Relaxed structures: CdS

In CdS, one Cd atom in 16 was replaced by Ga or In. All runs used one cell of 32 atoms, in which the atoms and the lattice relaxed.

Ga substituting for Cd in CdS (F-43m), 1 in 16, relaxed in PBEsol (VASP) (doubtful):
{"group": "I-43m", "cell": {"a": 11.653}, "sites": [["Cd", "6b", 0, 0, 0.5], ["Cd", "24g", 0.0017, 0.2486, 0.2486], ["Ga", "2a", 0, 0, 0], ["S", "8c", 0.1155, 0.1155, 0.8845], ["S", "24g", 0.1241, 0.3737, 0.6263]]}
